Relaxed structures: CsKPtCl3Br3

In CsKPtCl3Br3, one K atom in 4 was replaced by Na or Ba. All runs used one cell of 36 atoms, in which the atoms and the lattice relaxed.

Na substituting for K in CsKPtCl3Br3 (R3m), 1 in 4, relaxed in PBE:
{"group": "R3m", "cell": {"a": 14.982, "c": 18.521}, "sites": [["Br", "9b", 0.0779, 0.1558, 0.9286], ["Br", "9b", 0.1762, 0.0881, 0.5924], ["Br", "18c", 0.0111, 0.2556, 0.2592], ["Cl", "9b", 0.0938, 0.1876, 0.4131], ["Cl", "9b", 0.1475, 0.0738, 0.0825], ["Cl", "18c", 0.0931, 0.4091, 0.4116], ["Cs", "3a", 0, 0, 0.7536], ["Cs", "9b", 0.1692, 0.3384, 0.0861], ["K", "9b", 0.0042, 0.5021, 0.2321], ["Na", "3a", 0, 0, 0.1981], ["Pt", "3a", 0, 0, 0.0066], ["Pt", "9b", 0.1672, 0.3344, 0.3375]]}
